Relaxed structures: WTiMo2Te8

Biaxial strain was applied to WTiMo2Te8 in the (010) plane. Positive strain is tensile. Indices refer to the conventional cell of the ordered crystal (Pm). The atoms and the rest of the lattice relaxed, so that the only stress is the imposed one.

WTiMo2Te8 (Pm), +1.5% biaxial strain in the (010) plane, relaxed in PBE+D3(BJ) (VASP):
{"group": "Pm", "cell": {"a": 6.509, "b": 3.426, "c": 13.306, "beta": 94.12}, "sites": [["Mo", "1a", 0.1805, 0, 0.0064], ["Mo", "1a", 0.6856, 0, 0.4965], ["Te", "1a", 0.0499, 0, 0.3934], ["Te", "1a", 0.4501, 0, 0.6564], ["Te", "1a", 0.5852, 0, 0.1053], ["Te", "1a", 0.9032, 0, 0.8427], ["Te", "1b", 0.0935, 0.5, 0.155], ["Te", "1b", 0.4141, 0.5, 0.8933], ["Te", "1b", 0.5579, 0.5, 0.3467], ["Te", "1b", 0.9458, 0.5, 0.6077], ["Ti", "1b", 0.3165, 0.5, 0.5053], ["W", "1b", 0.8178, 0.5, 0.9915]]}

WTiMo2Te8 (Pm), +3% biaxial strain in the (010) plane, relaxed in PBE+D3(BJ) (VASP):
{"group": "Pm", "cell": {"a": 6.606, "b": 3.396, "c": 13.502, "beta": 94.12}, "sites": [["Mo", "1a", 0.1807, 0, 0.0051], ["Mo", "1a", 0.6866, 0, 0.4972], ["Te", "1a", 0.0495, 0, 0.3951], ["Te", "1a", 0.4531, 0, 0.6546], ["Te", "1a", 0.5832, 0, 0.104], ["Te", "1a", 0.9033, 0, 0.8449], ["Te", "1b", 0.092, 0.5, 0.1521], ["Te", "1b", 0.4152, 0.5, 0.894], ["Te", "1b", 0.5566, 0.5, 0.3491], ["Te", "1b", 0.9463, 0.5, 0.6067], ["Ti", "1b", 0.317, 0.5, 0.5052], ["W", "1b", 0.8163, 0.5, 0.992]]}

WTiMo2Te8 (Pm), +4.5% biaxial strain in the (010) plane, relaxed in PBE+D3(BJ) (VASP):
{"group": "Pm", "cell": {"a": 6.702, "b": 3.356, "c": 13.699, "beta": 94.12}, "sites": [["Mo", "1a", 0.1815, 0, 0.0036], ["Mo", "1a", 0.6876, 0, 0.498], ["Te", "1a", 0.0493, 0, 0.3958], ["Te", "1a", 0.4566, 0, 0.6532], ["Te", "1a", 0.5811, 0, 0.1033], ["Te", "1a", 0.9035, 0, 0.8472], ["Te", "1b", 0.0907, 0.5, 0.1489], ["Te", "1b", 0.4161, 0.5, 0.8941], ["Te", "1b", 0.5544, 0.5, 0.3515], ["Te", "1b", 0.9467, 0.5, 0.6065], ["Ti", "1b", 0.3181, 0.5, 0.5052], ["W", "1b", 0.8143, 0.5, 0.9927]]}

WTiMo2Te8 (Pm), +4.5% biaxial strain in the (010) plane, other dimensions held, relaxed in PBE+D3(BJ) (VASP):
{"group": "Pm", "cell": {"a": 6.702, "b": 3.464, "c": 13.699, "beta": 94.12}, "sites": [["Mo", "1a", 0.1808, 0, 0.0037], ["Mo", "1a", 0.6871, 0, 0.4987], ["Te", "1a", 0.0501, 0, 0.399], ["Te", "1a", 0.4503, 0, 0.6517], ["Te", "1a", 0.5852, 0, 0.1003], ["Te", "1a", 0.9025, 0, 0.8474], ["Te", "1b", 0.0933, 0.5, 0.1472], ["Te", "1b", 0.4155, 0.5, 0.8955], ["Te", "1b", 0.5592, 0.5, 0.3541], ["Te", "1b", 0.9434, 0.5, 0.6051], ["Ti", "1b", 0.3156, 0.5, 0.5062], ["W", "1b", 0.8172, 0.5, 0.9911]]}
